Relaxed structures: Na5Sb5P6H2

Shear strain was applied to Na5Sb5P6H2 between [100] and [010]. The strain is the decrease of the right angle between them, in hundredths of a radian. Indices refer to the conventional cell of the ordered crystal (Cm). Only the atoms relaxed in the strained cells.

Na5Sb5P6H2 (Cm), +1.5% shear strain between [100] and [010], relaxed in PBE (VASP):
18
Lattice="4.8964 -6.3815 -0.0091 4.9925 6.4557 -0.0093 -1.4843 -0.0111 6.7533" pbc="T T T"
Na 4.698 -1.561 0.096
Na 4.719 1.624 0.13
Sb 5.984 -4.466 1.05
Sb 6.053 4.562 1.055
Na 7.946 0.043 1.177
P 2.763 0.002 1.725
P 6.5 -2.286 2.267
P 6.538 2.375 2.272
H -0.244 0.021 3.344
Sb 4.49 -1.978 3.795
Sb 4.527 2.07 3.808
Na 2.779 -4.613 4.841
Sb 0.84 0.008 4.772
Na 2.833 4.658 4.848
P 5.328 0.036 5.157
P 5.642 -3.674 5.597
P 5.692 3.747 5.594
H -0.703 0.006 5.71

Na5Sb5P6H2 (Cm), +3% shear strain between [100] and [010], relaxed in PBE (VASP):
18
Lattice="4.8483 -6.3444 -0.009 5.0406 6.4929 -0.0094 -1.4843 -0.0221 6.7533" pbc="T T T"
Na 4.689 -1.532 0.076
Na 4.73 1.652 0.147
Sb 5.95 -4.42 1.05
Sb 6.088 4.606 1.057
Na 7.942 0.084 1.174
P 2.764 -0.001 1.725
P 6.482 -2.244 2.265
P 6.557 2.416 2.275
H -0.242 0.064 3.345
Sb 4.47 -1.933 3.785
Sb 4.546 2.114 3.816
Na 2.752 -4.59 4.837
Sb 0.841 0.024 4.773
Na 2.86 4.68 4.851
P 5.324 0.07 5.156
P 5.616 -3.638 5.602
P 5.717 3.784 5.591
H -0.701 0.012 5.712

Na5Sb5P6H2 (Cm), +4.5% shear strain between [100] and [010], relaxed in PBE (VASP):
18
Lattice="4.8002 -6.3072 -0.009 5.0887 6.53 -0.0095 -1.4843 -0.0332 6.7533" pbc="T T T"
Na 4.678 -1.502 0.058
Na 4.74 1.682 0.165
Sb 5.916 -4.372 1.049
Sb 6.123 4.652 1.06
Na 7.939 0.125 1.171
P 2.764 -0.001 1.727
P 6.465 -2.199 2.261
P 6.575 2.459 2.277
H -0.241 0.092 3.348
Sb 4.451 -1.887 3.775
Sb 4.564 2.159 3.822
Na 2.725 -4.564 4.833
Sb 0.843 0.035 4.774
Na 2.889 4.701 4.854
P 5.319 0.105 5.156
P 5.592 -3.601 5.605
P 5.74 3.821 5.59
H -0.697 0.019 5.715
